Relaxed structures: Mo4S6TeSe

In Mo4S6TeSe, every Mo atom was replaced by Ti, V or W. Each began in the structure of Mo4S6TeSe, and the atoms and the lattice relaxed within its symmetry.

Mo4S6TeSe (P1), relaxed in r2SCAN+D3(BJ) (VASP):
12
Lattice="-0.7599 -3.2298 5.5298 0.7667 -3.2295 -5.5286 6.445 1.608 -0.0009" pbc="T T T"
Mo 0.82 -3.215 -5.496
S 5.494 -1.623 -3.887
S 2.111 -3.234 -3.463
Mo 0.45 -1.615 -2.788
Se 4.942 -3.241 -1.153
Te 4.719 -0.006 -1.183
S 1.681 -4.834 -0.706
S 1.649 -1.622 -0.704
Mo 0.043 -3.244 0.032
S 4.725 -1.623 1.646
S 1.337 -3.222 2.055
Mo -0.322 -1.614 2.756

Ti4S6TeSe (P1), relaxed in rev-vdW-DF2 (VASP):
12
Lattice="-0.8024 -3.3689 5.8154 0.8149 -3.3714 -5.8151 6.2464 1.672 -0.0761" pbc="T T T"
Ti 0.93 -3.347 -5.751
S 5.355 -1.701 -4.144
S 2.101 -3.375 -3.667
Ti 0.512 -1.688 -2.944
Se 4.776 -3.383 -1.262
Te 4.546 -0.019 -1.293
S 1.631 -5.053 -0.78
S 1.572 -1.679 -0.786
Ti 0.132 -3.393 0.061
S 4.55 -1.701 1.667
S 1.287 -3.364 2.145
Ti 5.845 -0.012 2.813

V4S6TeSe (P1), spin-polarized, relaxed in rev-vdW-DF2 (VASP):
12
Lattice="-0.7448 -3.2225 5.5326 0.7583 -3.2227 -5.5308 6.1393 1.5975 -0.0287" pbc="T T T"
V 0.835 -3.2 -5.477
S 5.249 -1.631 -3.902
S 2.047 -3.222 -3.478
V 0.471 -1.613 -2.807
Se 4.696 -3.239 -1.173
Te 4.46 -0.019 -1.198
S 1.596 -4.83 -0.72
S 1.527 -1.609 -0.73
V 0.078 -3.245 0.051
S 4.492 -1.625 1.629
S 1.282 -3.218 2.048
V -0.298 -1.609 2.75

W4S6TeSe (P1), relaxed in rev-vdW-DF2 (VASP):
12
Lattice="-0.7591 -3.2307 5.5277 0.7656 -3.2303 -5.5266 6.4971 1.6089 0.0074" pbc="T T T"
W 0.821 -3.219 -5.496
S 5.524 -1.622 -3.881
S 2.133 -3.234 -3.458
W 0.449 -1.615 -2.784
Te 4.738 -0.006 -1.178
Se 4.967 -3.241 -1.147
S 1.705 -4.835 -0.703
S 1.677 -1.623 -0.7
W 0.044 -3.242 0.029
S 4.756 -1.624 1.65
S 1.36 -3.223 2.058
W -0.321 -1.615 2.755

Ti4S6TeSe (P1), held on the lattice of Mo4S6TeSe, relaxed in r2SCAN+D3(BJ) (VASP):
12
Lattice="-0.7596 -3.2298 5.5298 0.7666 -3.2295 -5.5287 6.4446 1.6079 -0.0008" pbc="T T T"
Ti 0.891 -3.215 -5.474
S 5.517 -1.63 -3.886
S 2.104 -3.232 -3.465
Ti 0.474 -1.615 -2.78
Se 4.919 -3.243 -1.16
Te 4.666 -0.006 -1.199
S 1.657 -4.836 -0.713
S 1.621 -1.619 -0.715
Ti 0.087 -3.242 0.046
S 4.737 -1.616 1.648
S 1.32 -3.227 2.049
Ti -0.346 -1.614 2.758

Ti4S6TeSe (P1), held on the lattice of Mo4S6TeSe, relaxed in rev-vdW-DF2 (VASP):
12
Lattice="-0.7606 -3.2295 5.5268 0.7673 -3.229 -5.5256 6.4403 1.6079 -0.0023" pbc="T T T"
Ti 0.894 -3.212 -5.465
S 5.498 -1.632 -3.887
S 2.12 -3.23 -3.462
Ti 0.486 -1.616 -2.776
Se 4.876 -3.239 -1.171
Te 4.624 -0.006 -1.211
S 1.671 -4.839 -0.711
S 1.638 -1.616 -0.71
Ti 0.107 -3.245 0.054
S 4.724 -1.613 1.642
S 1.34 -3.228 2.053
Ti -0.349 -1.614 2.755
